Relaxed structures: SrRuO3

Biaxial strain was applied to SrRuO3 in the (001) plane. Positive strain is tensile. Indices refer to the conventional cell of the ordered crystal (Imma). The atoms and the rest of the lattice relaxed, so that the only stress is the imposed one.

SrRuO3 (Imma), -0.75% biaxial strain in the (001) plane, spin-polarized, relaxed in PBE:
{"group": "Imma", "cell": {"a": 5.526, "b": 7.817, "c": 5.697}, "sites": [["O", "4e", 0, 0.25, 0.5691], ["O", "8g", 0.25, 0.0378, 0.25], ["Ru", "4b", 0, 0, 0.5], ["Sr", "4e", 0, 0.25, 0.0036]]}

SrRuO3 (Imma), +0.75% biaxial strain in the (001) plane, spin-polarized, relaxed in PBE:
{"group": "Imma", "cell": {"a": 5.609, "b": 7.935, "c": 5.625}, "sites": [["O", "4e", 0, 0.25, 0.5658], ["O", "8g", 0.25, 0.0367, 0.25], ["Ru", "4b", 0, 0, 0.5], ["Sr", "4e", 0, 0.25, 0.0063]]}

SrRuO3 (Imma), +1.5% biaxial strain in the (001) plane, spin-polarized, relaxed in PBE:
{"group": "Imma", "cell": {"a": 5.651, "b": 7.994, "c": 5.589}, "sites": [["O", "4e", 0, 0.25, 0.5643], ["O", "8g", 0.25, 0.0363, 0.25], ["Ru", "4b", 0, 0, 0.5], ["Sr", "4e", 0, 0.25, 0.0077]]}

SrRuO3 (Imma), +1.5% biaxial strain in the (001) plane, other dimensions held, spin-polarized, relaxed in PBE:
{"group": "Imma", "cell": {"a": 5.651, "b": 7.994, "c": 5.661}, "sites": [["O", "4e", 0, 0.25, 0.5652], ["O", "8g", 0.25, 0.0364, 0.25], ["Ru", "4b", 0, 0, 0.5], ["Sr", "4e", 0, 0.25, 0.0066]]}
